Relaxed structures: MgSiP2

In MgSiP2, one Mg atom in 16 was replaced by Sc, Rh or Re. All runs used one cell of 64 atoms, in which the atoms and the lattice relaxed.

Sc substituting for Mg in MgSiP2 (I-42d), 1 in 16, spin-polarized, relaxed in r2SCAN:
{"group": "I-4", "cell": {"a": 11.483, "c": 20.276}, "sites": [["Mg", "2b", 0, 0, 0.5], ["Mg", "4f", 0, 0.5, 0.0003], ["Mg", "8g", 0, 0.7502, 0.6255], ["Mg", "8g", 0.0004, 0.7491, 0.125], ["Mg", "8g", 0.2499, 0.2499, 0.75], ["P", "8g", 0.1034, 0.6251, 0.8124], ["P", "8g", 0.1035, 0.125, 0.312], ["P", "8g", 0.1036, 0.1248, 0.813], ["P", "8g", 0.1038, 0.625, 0.3124], ["P", "8g", 0.124, 0.8548, 0.4371], ["P", "8g", 0.1244, 0.3528, 0.4372], ["P", "8g", 0.1253, 0.3544, 0.9375], ["P", "8g", 0.127, 0.8509, 0.9374], ["Sc", "2a", 0, 0, 0], ["Si", "2c", 0, 0.5, 0.25], ["Si", "2d", 0, 0.5, 0.75], ["Si", "4e", 0, 0, 0.2496], ["Si", "8g", 0.0001, 0.7504, 0.3746], ["Si", "8g", 0.0007, 0.2506, 0.8749], ["Si", "8g", 0.2477, 0.7522, 0.5005]]}

Sc substituting for Mg in MgSiP2 (I-42d), 1 in 16, spin-polarized, relaxed in PBEsol:
{"group": "I-4", "cell": {"a": 11.509, "c": 20.012}, "sites": [["Mg", "2b", 0, 0, 0.5], ["Mg", "4f", 0, 0.5, 0.0004], ["Mg", "8g", 0.0001, 0.2498, 0.6257], ["Mg", "8g", 0.0002, 0.7494, 0.1245], ["Mg", "8g", 0.2498, 0.7501, 0.2498], ["P", "8g", 0.1034, 0.6254, 0.8124], ["P", "8g", 0.1034, 0.125, 0.312], ["P", "8g", 0.1038, 0.1245, 0.8132], ["P", "8g", 0.1041, 0.6248, 0.3125], ["P", "8g", 0.1242, 0.8547, 0.437], ["P", "8g", 0.1243, 0.3528, 0.4371], ["P", "8g", 0.1253, 0.3547, 0.9375], ["P", "8g", 0.126, 0.8512, 0.9381], ["Sc", "2a", 0, 0, 0], ["Si", "2c", 0, 0.5, 0.25], ["Si", "2d", 0, 0.5, 0.75], ["Si", "4e", 0, 0, 0.2495], ["Si", "8g", 0.0003, 0.7504, 0.3745], ["Si", "8g", 0.0009, 0.2506, 0.875], ["Si", "8g", 0.2476, 0.7522, 0.5007]]}

Sc substituting for Mg in MgSiP2 (I-42d), 1 in 16, spin-polarized, relaxed in r2SCAN+D3(BJ):
{"group": "I-4", "cell": {"a": 11.446, "c": 20.102}, "sites": [["Mg", "2c", 0, 0.5, 0.25], ["Mg", "4e", 0, 0, 0.2497], ["Mg", "8g", 0, 0.2502, 0.3755], ["Mg", "8g", 0.0004, 0.2491, 0.8749], ["Mg", "8g", 0.2498, 0.7499, 0.5], ["P", "8g", 0.1036, 0.1251, 0.5624], ["P", "8g", 0.1038, 0.625, 0.0619], ["P", "8g", 0.1039, 0.6247, 0.5631], ["P", "8g", 0.1041, 0.125, 0.0624], ["P", "8g", 0.124, 0.3551, 0.187], ["P", "8g", 0.1243, 0.8531, 0.1872], ["P", "8g", 0.1253, 0.8547, 0.6876], ["P", "8g", 0.1272, 0.351, 0.6874], ["Sc", "2d", 0, 0.5, 0.75], ["Si", "2a", 0, 0, 0], ["Si", "2b", 0, 0, 0.5], ["Si", "4f", 0, 0.5, 0.5004], ["Si", "8g", 0.0001, 0.2504, 0.1246], ["Si", "8g", 0.0007, 0.7507, 0.625], ["Si", "8g", 0.2475, 0.2523, 0.2505]]}

Rh substituting for Mg in MgSiP2 (I-42d), 1 in 16, spin-polarized, relaxed in r2SCAN:
{"group": "I-4", "cell": {"a": 11.416, "c": 20.289}, "sites": [["Mg", "2b", 0, 0, 0.5], ["Mg", "4f", 0, 0.5, 0.5], ["Mg", "8g", 0.0002, 0.7553, 0.1205], ["Mg", "8g", 0.0003, 0.2502, 0.6266], ["Mg", "8g", 0.2495, 0.2502, 0.2508], ["P", "8g", 0.1023, 0.1254, 0.3124], ["P", "8g", 0.1027, 0.628, 0.813], ["P", "8g", 0.1044, 0.1247, 0.8129], ["P", "8g", 0.1075, 0.6225, 0.3134], ["P", "8g", 0.1162, 0.8602, 0.9465], ["P", "8g", 0.1234, 0.3536, 0.4369], ["P", "8g", 0.1264, 0.3549, 0.9373], ["P", "8g", 0.1274, 0.8532, 0.4369], ["Rh", "2a", 0, 0, 0], ["Si", "2c", 0, 0.5, 0.25], ["Si", "2d", 0, 0.5, 0.75], ["Si", "4e", 0, 0, 0.2493], ["Si", "8g", 0.0016, 0.2473, 0.8775], ["Si", "8g", 0.0023, 0.7492, 0.3744], ["Si", "8g", 0.2491, 0.7495, 0.0012]]}

Rh substituting for Mg in MgSiP2 (I-42d), 1 in 16, spin-polarized, relaxed in PBEsol:
{"group": "I-4", "cell": {"a": 11.426, "c": 20.092}, "sites": [["Mg", "2b", 0, 0, 0.5], ["Mg", "4f", 0, 0.5, 0.5002], ["Mg", "8g", 0.0003, 0.2504, 0.627], ["Mg", "8g", 0.0003, 0.7565, 0.1198], ["Mg", "8g", 0.2492, 0.2503, 0.2507], ["P", "8g", 0.1022, 0.1257, 0.3125], ["P", "8g", 0.1024, 0.6284, 0.8129], ["P", "8g", 0.1046, 0.1247, 0.8127], ["P", "8g", 0.1082, 0.6217, 0.3137], ["P", "8g", 0.1144, 0.8609, 0.9472], ["P", "8g", 0.1233, 0.3538, 0.4369], ["P", "8g", 0.1266, 0.3549, 0.9373], ["P", "8g", 0.1278, 0.8532, 0.4367], ["Rh", "2a", 0, 0, 0], ["Si", "2c", 0, 0.5, 0.25], ["Si", "2d", 0, 0.5, 0.75], ["Si", "4e", 0, 0, 0.2494], ["Si", "8g", 0.0018, 0.2469, 0.8776], ["Si", "8g", 0.0026, 0.7488, 0.3743], ["Si", "8g", 0.2486, 0.7497, 0.0011]]}

Rh substituting for Mg in MgSiP2 (I-42d), 1 in 16, spin-polarized, relaxed in r2SCAN+D3(BJ):
{"group": "I-4", "cell": {"a": 11.377, "c": 20.125}, "sites": [["Mg", "2b", 0, 0, 0.5], ["Mg", "4f", 0, 0.5, 0], ["Mg", "8g", 0, 0.2445, 0.1203], ["Mg", "8g", 0.0003, 0.2502, 0.6268], ["Mg", "8g", 0.2495, 0.2503, 0.2508], ["P", "8g", 0.1025, 0.1255, 0.3124], ["P", "8g", 0.1029, 0.6282, 0.813], ["P", "8g", 0.1046, 0.1247, 0.813], ["P", "8g", 0.1079, 0.6224, 0.3135], ["P", "8g", 0.1163, 0.86, 0.9466], ["P", "8g", 0.1233, 0.3538, 0.4368], ["P", "8g", 0.1265, 0.3553, 0.9373], ["P", "8g", 0.1273, 0.8537, 0.4368], ["Rh", "2a", 0, 0, 0], ["Si", "2c", 0, 0.5, 0.25], ["Si", "2d", 0, 0.5, 0.75], ["Si", "4e", 0, 0, 0.2493], ["Si", "8g", 0.0016, 0.2474, 0.8776], ["Si", "8g", 0.0024, 0.7491, 0.3743], ["Si", "8g", 0.2492, 0.2508, 0.4987]]}

Re substituting for Mg in MgSiP2 (I-42d), 1 in 16, spin-polarized, relaxed in r2SCAN:
{"group": "I-4", "cell": {"a": 11.351, "c": 20.596}, "sites": [["Mg", "2c", 0, 0.5, 0.25], ["Mg", "4e", 0, 0, 0.2512], ["Mg", "8g", 0.0004, 0.7504, 0.3751], ["Mg", "8g", 0.0025, 0.2539, 0.8731], ["Mg", "8g", 0.2485, 0.7493, 0.9999], ["P", "8g", 0.1032, 0.6256, 0.0638], ["P", "8g", 0.1036, 0.1265, 0.5627], ["P", "8g", 0.105, 0.6249, 0.5604], ["P", "8g", 0.1066, 0.1228, 0.0636], ["P", "8g", 0.1129, 0.3642, 0.6929], ["P", "8g", 0.1241, 0.8549, 0.1879], ["P", "8g", 0.1249, 0.853, 0.6867], ["P", "8g", 0.1284, 0.3514, 0.1877], ["Re", "2d", 0, 0.5, 0.75], ["Si", "2a", 0, 0, 0], ["Si", "2b", 0, 0, 0.5], ["Si", "4f", 0, 0.5, 0.0013], ["Si", "8g", 0.0016, 0.2486, 0.1255], ["Si", "8g", 0.002, 0.7475, 0.6244], ["Si", "8g", 0.2469, 0.253, 0.7511]]}

Re substituting for Mg in MgSiP2 (I-42d), 1 in 16, spin-polarized, relaxed in PBEsol:
{"group": "I-4", "cell": {"a": 11.352, "c": 20.455}, "sites": [["Mg", "2b", 0, 0, 0.5], ["Mg", "4f", 0, 0.5, 0.5017], ["Mg", "8g", 0.0003, 0.2504, 0.6249], ["Mg", "8g", 0.003, 0.7551, 0.1224], ["Mg", "8g", 0.248, 0.2492, 0.2497], ["P", "8g", 0.1032, 0.1259, 0.3141], ["P", "8g", 0.1038, 0.6263, 0.8127], ["P", "8g", 0.1053, 0.1249, 0.8098], ["P", "8g", 0.1073, 0.622, 0.3139], ["P", "8g", 0.1113, 0.8644, 0.9433], ["P", "8g", 0.1239, 0.3553, 0.4382], ["P", "8g", 0.1248, 0.3525, 0.9366], ["P", "8g", 0.1286, 0.8512, 0.4378], ["Re", "2a", 0, 0, 0], ["Si", "2c", 0, 0.5, 0.25], ["Si", "2d", 0, 0.5, 0.75], ["Si", "4e", 0, 0, 0.2518], ["Si", "8g", 0.002, 0.7482, 0.3756], ["Si", "8g", 0.0021, 0.2472, 0.874], ["Si", "8g", 0.2464, 0.7533, 0.001]]}

Re substituting for Mg in MgSiP2 (I-42d), 1 in 16, spin-polarized, relaxed in r2SCAN+D3(BJ):
{"group": "I-4", "cell": {"a": 11.308, "c": 20.453}, "sites": [["Mg", "2b", 0, 0, 0.5], ["Mg", "4f", 0, 0.5, 0.5012], ["Mg", "8g", 0.0004, 0.2504, 0.6251], ["Mg", "8g", 0.0023, 0.754, 0.123], ["Mg", "8g", 0.2484, 0.2493, 0.2499], ["P", "8g", 0.1035, 0.1257, 0.3138], ["P", "8g", 0.1039, 0.6264, 0.8127], ["P", "8g", 0.1053, 0.125, 0.8104], ["P", "8g", 0.1069, 0.6227, 0.3136], ["P", "8g", 0.1131, 0.8639, 0.9427], ["P", "8g", 0.1242, 0.3552, 0.4379], ["P", "8g", 0.1249, 0.3533, 0.9368], ["P", "8g", 0.1283, 0.8518, 0.4377], ["Re", "2a", 0, 0, 0], ["Si", "2c", 0, 0.5, 0.25], ["Si", "2d", 0, 0.5, 0.75], ["Si", "4e", 0, 0, 0.2514], ["Si", "8g", 0.0016, 0.7486, 0.3755], ["Si", "8g", 0.0019, 0.2477, 0.8743], ["Si", "8g", 0.2469, 0.7529, 0.001]]}
